Relaxed structures: Ag3PSe4

In Ag3PSe4, one P atom in 4 was replaced by Fe or Ga. All runs used one cell of 32 atoms, in which the atoms and the lattice relaxed.

Fe substituting for P in Ag3PSe4 (Pmn21), 1 in 4, spin-polarized, relaxed in r2SCAN:
32
Lattice="0 -7.274 -6.7733 0 7.1781 -6.6687 8.0119 -0.048 -6.721" pbc="T T T"
Ag 6.425 -2.099 -16.27
Se 4.026 0.458 -14.272
Se 5.738 4.482 -13.891
Se 5.885 -2.615 -13.771
P 3.997 -1.52 -13.236
Ag 5.672 -5.268 -13.023
Ag 2.34 1.958 -12.97
Ag 5.705 1.859 -12.875
Se 3.891 -1.467 -10.998
Se 0 -0.663 -10.992
Se 4.121 5.759 -10.946
Ag 3.927 -6.148 -10.477
Se 6.122 -4.766 -10.518
Se 1.89 2.46 -10.466
Se 1.769 -4.697 -10.447
Ag 4.085 1.078 -10.425
Se 6.243 2.529 -10.395
Ag 6.198 -2.182 -9.777
Fe 0 1.316 -9.786
Ag 1.814 5.044 -9.725
Ag 1.587 -2.051 -9.549
Se 0 -5.995 -7.583
Se 3.986 0.506 -7.551
Se 0 1.656 -7.491
Ag 0 -0.905 -7.217
Se 2.273 4.53 -7.17
Se 2.127 -2.567 -7.05
Ag 0 5.856 -6.849
P 4.015 -1.472 -6.515
Ag 2.307 1.907 -6.154
Se 0 -0.585 -4.126
P 0 1.351 -3.031

Fe substituting for P in Ag3PSe4 (Pmn21), 1 in 4, spin-polarized, relaxed in PBEsol:
32
Lattice="0 -7.2117 -6.6289 0 7.1022 -6.511 7.8426 -0.0548 -6.57" pbc="T T T"
Ag 6.275 -2.122 -15.945
Se 3.923 0.452 -14.004
Se 5.644 4.385 -13.551
Se 5.82 -2.614 -13.442
P 3.926 -1.517 -12.918
Ag 5.522 -5.213 -12.725
Ag 2.321 1.944 -12.666
Ag 5.515 1.848 -12.584
Se 0 -0.664 -10.783
Se 3.858 -1.477 -10.666
Se 3.985 5.68 -10.607
Ag 3.896 -6.092 -10.279
Se 6.062 -4.737 -10.261
Se 1.779 -4.641 -10.202
Ag 3.946 1.065 -10.22
Se 1.781 2.42 -10.202
Se 6.063 2.516 -10.143
Ag 6.198 -2.181 -9.519
Fe 0 1.203 -9.501
Ag 1.645 4.976 -9.46
Ag 1.567 -2.067 -9.375
Se 3.92 0.507 -7.434
Se 0 -5.949 -7.347
Se 0 1.677 -7.277
Ag 0 -0.854 -7.249
Se 2.199 4.439 -6.981
Se 2.022 -2.559 -6.872
Ag 0 5.795 -6.785
P 3.917 -1.462 -6.348
Ag 2.328 1.903 -6.014
Se 0 -0.565 -4.144
P 0 1.332 -2.955

Ga substituting for P in Ag3PSe4 (Pmn21), 1 in 4, relaxed in r2SCAN:
32
Lattice="0 -7.3427 -6.652 0 7.4127 -6.7274 7.9442 0.035 -6.6897" pbc="T T T"
Ag 6.325 -1.928 -16.16
Se 4.033 0.551 -14.26
Se 5.741 4.773 -13.85
Se 5.768 -2.583 -13.706
P 3.953 -1.403 -13.143
Ag 2.404 2.07 -12.952
Ag 5.54 -5.308 -12.914
Ag 5.627 2.111 -12.902
Se 3.9 -1.256 -10.904
Se 0 -0.612 -10.885
Se 4.044 6.122 -10.942
Se 6.068 -4.606 -10.483
Ag 3.993 1.32 -10.454
Se 1.877 2.772 -10.52
Ag 3.951 -6.058 -10.417
Se 6.178 2.713 -10.368
Se 1.766 -4.664 -10.33
Ga 0 1.494 -9.753
Ag 6.213 -2.089 -9.686
Ag 1.731 5.288 -9.724
Ag 1.619 -1.963 -9.47
Se 3.911 0.516 -7.57
Se 0 -5.937 -7.44
Se 0 1.484 -7.361
Se 2.203 4.738 -7.161
Se 2.177 -2.618 -7.016
Ag 0 -1.088 -7.016
Ag 0 6.211 -6.933
P 3.991 -1.438 -6.453
Ag 2.317 2.076 -6.212
Se 0 -0.509 -4.061
P 0 1.465 -3.033

Ga substituting for P in Ag3PSe4 (Pmn21), 1 in 4, relaxed in PBEsol:
32
Lattice="0 -7.2593 -6.5111 0 7.3469 -6.6052 7.8143 0.0438 -6.5581" pbc="T T T"
Ag 6.226 -1.9 -15.857
Se 3.974 0.585 -14.025
Se 5.661 4.706 -13.578
Se 5.703 -2.56 -13.426
P 3.892 -1.359 -12.856
Ag 5.428 -5.205 -12.679
Ag 2.387 2.098 -12.726
Ag 5.501 2.13 -12.654
Se 0 -0.619 -10.727
Se 3.856 -1.225 -10.599
Se 3.959 6.079 -10.646
Se 5.957 -4.524 -10.268
Ag 3.925 1.323 -10.255
Se 1.857 2.779 -10.315
Ag 3.889 -5.98 -10.208
Se 6.049 2.729 -10.158
Se 1.766 -4.574 -10.111
Ga 0 1.468 -9.559
Ag 6.179 -2.042 -9.463
Ag 1.636 5.262 -9.51
Ag 1.588 -1.944 -9.299
Se 3.84 0.541 -7.467
Se 0 -5.895 -7.22
Se 0 1.464 -7.164
Se 2.153 4.662 -7.019
Se 2.111 -2.604 -6.868
Ag 0 -1.085 -6.914
Ag 0 6.124 -6.905
P 3.923 -1.403 -6.298
Ag 2.314 2.086 -6.096
Se 0 -0.51 -4.062
P 0 1.451 -2.968

Ga substituting for P in Ag3PSe4 (Pmn21), 1 in 4, relaxed in HSE06:
32
Lattice="0 -7.3698 -6.9189 0 7.2863 -6.8276 8.0345 -0.0417 -6.8733" pbc="T T T"
Ag 6.173 -2.372 -16.778
Se 4.064 0.532 -14.562
Se 5.863 -2.559 -14.172
P 4.018 -1.473 -13.572
Ag 5.727 -5.254 -13.431
Ag 2.307 2.074 -13.385
Ag 5.782 2.079 -13.334
Se 3.939 -1.39 -11.348
Se 4.096 5.938 -11.302
Se 0 -0.895 -10.957
Se 6.143 -4.8 -10.908
Se 1.892 2.528 -10.863
Se 6.261 2.43 -10.73
Ag 4.025 -6.219 -10.572
Ag 4.009 1.109 -10.526
Ag 6.051 -2.346 -10.014
Ga 0 1.305 -10.024
Ag 1.984 4.982 -9.968
Ag 1.862 -2.331 -9.905
Se 0 -5.954 -7.817
Se 3.97 0.574 -7.688
Se 0 1.467 -7.632
Se 5.806 -2.559 -7.379
Se 2.172 -2.517 -7.299
Se 2.228 4.769 -7.333
P 4.017 -1.432 -6.699
Ag 0 -0.967 -6.696
Ag 0 6.214 -6.669
Ag 2.252 2.121 -6.461
Se 0 -0.731 -3.94
Se 1.773 2.471 -3.857
P 0 1.329 -3.127
